Relaxed structures: MoN

The amount of O in MoN was varied, by putting it in place of one N atom (site 2 of 2) in cells of 48 and 16 atoms. In each cell the atoms and the lattice relaxed.

O substituting for N (site 2 of 2) in MoN (P63mc), 4.17% O, relaxed in PBEsol:
{"group": "R3", "cell": {"a": 9.837, "c": 16.902}, "sites": [["Mo", "9b", 0, 0.8432, 0.1644], ["Mo", "9b", 0.0001, 0.3328, 0.3284], ["Mo", "9b", 0.0002, 0.8415, 0.8326], ["Mo", "9b", 0.0003, 0.8434, 0.4972], ["Mo", "9b", 0.0006, 0.8183, 0.6621], ["Mo", "9b", 0.0006, 0.8248, 0.9984], ["Mo", "9b", 0.0013, 0.3346, 0.4949], ["Mo", "9b", 0.1569, 0.6669, 0.9976], ["N", "3a", 0, 0, 0.0747], ["N", "3a", 0, 0, 0.4078], ["N", "9b", 0.0004, 0.1668, 0.249], ["N", "9b", 0.0004, 0.6682, 0.9075], ["N", "9b", 0.0018, 0.5011, 0.4155], ["N", "9b", 0.1666, 0.0006, 0.9164], ["N", "9b", 0.1667, 0.3339, 0.0829], ["N", "9b", 0.1667, 0.4998, 0.2494], ["N", "9b", 0.1668, 0.8315, 0.4156], ["O", "3a", 0, 0, 0.7363]]}

O substituting for N (site 2 of 2) in MoN (P63mc), 12.5% O, relaxed in PBEsol:
{"group": "P3m1", "cell": {"a": 5.668, "c": 5.667}, "sites": [["Mo", "1a", 0, 0, 0.0139], ["Mo", "1a", 0, 0, 0.5157], ["Mo", "3d", 0.0257, 0.5128, 0.0109], ["Mo", "3d", 0.5059, 0.0117, 0.5023], ["N", "1b", "1/3", "2/3", 0.2761], ["N", "3d", 0.167, 0.3339, 0.7534], ["N", "3d", 0.3329, 0.1665, 0.2502], ["O", "1c", "2/3", "1/3", 0.7901]]}
